Relaxed structures: TaMo3S7Te

One point defect at a time was put into TaMo3S7Te: Mo vacancy (site 3 of 3); Ta-on-Mo antisite (site 3 of 3); Mo interstitial. The perfect cell has 36 atoms. Its lattice was held, and the atoms relaxed.

TaMo3S7Te (P3m1), relaxed in r2SCAN+rVV10:
{"group": "P3m1", "cell": {"a": 3.256, "c": 25.051}, "sites": [["Mo", "1a", 0, 0, 0.6273], ["Mo", "1b", "1/3", "2/3", 0.3875], ["Mo", "1b", "1/3", "2/3", 0.8725], ["S", "1a", 0, 0, 0.4468], ["S", "1a", 0, 0, 0.8114], ["S", "1a", 0, 0, 0.9335], ["S", "1b", "1/3", "2/3", 0.056], ["S", "1b", "1/3", "2/3", 0.1816], ["S", "1b", "1/3", "2/3", 0.5664], ["S", "1b", "1/3", "2/3", 0.6884], ["Ta", "1a", 0, 0, 0.1186], ["Te", "1a", 0, 0, 0.31]]}

A neutral Mo vacancy (site 3 of 3) in TaMo3S7Te (P3m1), 36-atom cell, relaxed in r2SCAN+rVV10:
{"group": "P31m", "cell": {"a": 5.64, "c": 25.051}, "sites": [["Mo", "1a", 0, 0, 0.6119], ["Mo", "2b", "1/3", "2/3", 0.1339], ["Mo", "2b", "1/3", "2/3", 0.612], ["Mo", "3c", 0, 0.3335, 0.3707], ["S", "1a", 0, 0, 0.3098], ["S", "1a", 0, 0, 0.4317], ["S", "1a", 0, 0, 0.8191], ["S", "1a", 0, 0, 0.945], ["S", "2b", "1/3", "2/3", 0.3095], ["S", "2b", "1/3", "2/3", 0.4316], ["S", "2b", "1/3", "2/3", 0.8189], ["S", "2b", "1/3", "2/3", 0.9445], ["S", "3c", 0, 0.3334, 0.5527], ["S", "3c", 0, 0.3367, 0.1891], ["S", "3c", 0, 0.4077, 0.0671], ["Ta", "3c", 0, 0.3333, 0.8822], ["Te", "3c", 0, 0.3333, 0.6896]]}

A neutral Mo vacancy (site 3 of 3) in TaMo3S7Te (P3m1), 36-atom cell, relaxed in rVV10:
{"group": "P31m", "cell": {"a": 5.716, "c": 25.066}, "sites": [["Mo", "1a", 0, 0, 0.6114], ["Mo", "2b", "1/3", "2/3", 0.1339], ["Mo", "2b", "1/3", "2/3", 0.6114], ["Mo", "3c", 0, 0.3334, 0.3704], ["S", "1a", 0, 0, 0.3088], ["S", "1a", 0, 0, 0.4322], ["S", "1a", 0, 0, 0.819], ["S", "1a", 0, 0, 0.9466], ["S", "2b", "1/3", "2/3", 0.3084], ["S", "2b", "1/3", "2/3", 0.4321], ["S", "2b", "1/3", "2/3", 0.8188], ["S", "2b", "1/3", "2/3", 0.9459], ["S", "3c", 0, 0.3334, 0.5515], ["S", "3c", 0, 0.335, 0.1894], ["S", "3c", 0, 0.4071, 0.0663], ["Ta", "3c", 0, 0.3333, 0.8829], ["Te", "3c", 0, 0.3333, 0.6904]]}

A neutral Ta-on-Mo antisite (site 3 of 3) in TaMo3S7Te (P3m1), 36-atom cell, relaxed in r2SCAN+rVV10:
{"group": "P31m", "cell": {"a": 5.64, "c": 25.051}, "sites": [["Mo", "1a", 0, 0, 0.6125], ["Mo", "2b", "1/3", "2/3", 0.128], ["Mo", "2b", "1/3", "2/3", 0.6125], ["Mo", "3c", 0, 0.3333, 0.3722], ["S", "1a", 0, 0, 0.3111], ["S", "1a", 0, 0, 0.4331], ["S", "1a", 0, 0, 0.8184], ["S", "1a", 0, 0, 0.944], ["S", "2b", "1/3", "2/3", 0.3111], ["S", "2b", "1/3", "2/3", 0.4331], ["S", "2b", "1/3", "2/3", 0.8184], ["S", "2b", "1/3", "2/3", 0.944], ["S", "3c", 0, 0.3333, 0.5532], ["S", "3c", 0, 0.3383, 0.1892], ["S", "3c", 0, 0.3386, 0.0667], ["Ta", "1a", 0, 0, 0.1279], ["Ta", "3c", 0, 0.3333, 0.8815], ["Te", "3c", 0, 0.3334, 0.69]]}

A neutral Ta-on-Mo antisite (site 3 of 3) in TaMo3S7Te (P3m1), 36-atom cell, relaxed in rVV10:
{"group": "P31m", "cell": {"a": 5.716, "c": 25.066}, "sites": [["Mo", "1a", 0, 0, 0.6118], ["Mo", "2b", "1/3", "2/3", 0.1282], ["Mo", "2b", "1/3", "2/3", 0.6118], ["Mo", "3c", 0, 0.3333, 0.3718], ["S", "1a", 0, 0, 0.31], ["S", "1a", 0, 0, 0.4335], ["S", "1a", 0, 0, 0.8183], ["S", "1a", 0, 0, 0.9455], ["S", "2b", "1/3", "2/3", 0.31], ["S", "2b", "1/3", "2/3", 0.4335], ["S", "2b", "1/3", "2/3", 0.8183], ["S", "2b", "1/3", "2/3", 0.9455], ["S", "3c", 0, 0.3333, 0.552], ["S", "3c", 0, 0.3381, 0.1901], ["S", "3c", 0, 0.3385, 0.066], ["Ta", "1a", 0, 0, 0.128], ["Ta", "3c", 0, 0.3333, 0.8821], ["Te", "3c", 0, 0.3333, 0.6908]]}

A neutral Mo interstitial in TaMo3S7Te (P3m1), 36-atom cell, relaxed in r2SCAN+rVV10:
{"group": "P31m", "cell": {"a": 5.64, "c": 25.051}, "sites": [["Mo", "1a", 0, 0, 0.7719], ["Mo", "3c", 0, 0.3334, 0.1277], ["Mo", "3c", 0, 0.3365, 0.6098], ["Mo", "3c", 0, 0.6667, 0.3695], ["S", "3c", 0, 0.3333, 0.3085], ["S", "3c", 0, 0.3334, 0.4305], ["S", "3c", 0, 0.3351, 0.9481], ["S", "3c", 0, 0.3498, 0.8216], ["S", "3c", 0, 0.6666, 0.0667], ["S", "3c", 0, 0.6667, 0.1887], ["S", "3c", 0, 0.6702, 0.5502], ["Ta", "3c", 0, 0.672, 0.8848], ["Te", "3c", 0, 0.6742, 0.6883]]}

A neutral Mo interstitial in TaMo3S7Te (P3m1), 36-atom cell, relaxed in rVV10:
{"group": "P31m", "cell": {"a": 5.716, "c": 25.066}, "sites": [["Mo", "1a", 0, 0, 0.7732], ["Mo", "3c", 0, 0.3334, 0.1282], ["Mo", "3c", 0, 0.3364, 0.6078], ["Mo", "3c", 0, 0.6667, 0.369], ["S", "3c", 0, 0.3334, 0.3073], ["S", "3c", 0, 0.3335, 0.4307], ["S", "3c", 0, 0.3348, 0.9503], ["S", "3c", 0, 0.3515, 0.822], ["S", "3c", 0, 0.6666, 0.0666], ["S", "3c", 0, 0.6667, 0.19], ["S", "3c", 0, 0.6701, 0.5477], ["Ta", "3c", 0, 0.672, 0.8862], ["Te", "3c", 0, 0.6733, 0.688]]}
